Crystal record: MgHgSn2P4 (I-4)

This crystal was modelled from MgHgSn2As4 (I-4) by replacing As by P.

Our DFT code relaxed the cell in r2SCAN, with our DFT code's soft PAW datasets, plane waves to 500 eV, Gaussian smearing of 0.02 eV. A copy was also relaxed with the hybrid HSE06 (VASP) and PBEsol (our DFT code).

Computing times, on virtual CPUs of a shared AMD EPYC server
Method | k-points | One run
r2SCAN (our DFT code) | 6×6×6 | 76 s on 1 CPU
PBEsol (our DFT code) | 6×6×6 | 51 s on 1 CPU
SCAN (VASP) | 6×6×6 | not given
MGGAC (VASP) | 6×6×6 | not given
HSEsol (our DFT code) | 3×3×3 | 63 s on 1 CPU
HSE06 (VASP) | 3×3×3 | not given
One run is the wall time to compute the 8-atom cell from scratch, at fixed geometry with those k-points, plus any analysis of its bands, orbitals and charges, which differs between methods. Semilocal runs correct the energies, forces and stresses of HSEsol (our DFT code) and HSE06 (VASP) for a coarse k-mesh, and a single run's time leaves them out.

Spin-orbit coupling is left out of the properties listed below, though the crystal holds Hg. The formation energy's elemental references include orthorhombic P. The HSE06 k-mesh is coarse, which can put its gap about 0.05 eV off.

Property | Method and value
Band gap (eV) | r2SCAN gives 0.95, HSE06 gives 1.36, PBEsol gives 0.53
Formation energy (eV/atom) | r2SCAN gives −0.215, HSE06 gives −0.196, PBEsol gives −0.146
Volume per atom (Å³) | r2SCAN gives 25.21, HSE06 gives 25.08, PBEsol gives 24.90
Bulk modulus (GPa) | PBEsol gives 63

In r2SCAN the gap is direct; the valence edge is mainly P p.

At 0 K, r2SCAN finds no imaginary vibration at the zone centre.

The crystal is tetragonal (I-4). Its primitive cell in JSON:
{"lattice_angstrom": [[-2.9548, 2.9548, 5.7747], [2.9548, -2.9548, 5.7747], [2.9548, 2.9548, -5.7747]], "species": ["Mg", "P", "P", "P", "P", "Sn", "Sn", "Hg"], "fractional": [[0.0, 0.0, 0.0], [0.629, 0.1312, 0.0076], [0.8688, 0.8764, 0.4978], [0.1236, 0.6214, 0.9924], [0.3786, 0.371, 0.5022], [0.5, 0.5, 0.0], [0.75, 0.25, 0.5], [0.25, 0.75, 0.5]]}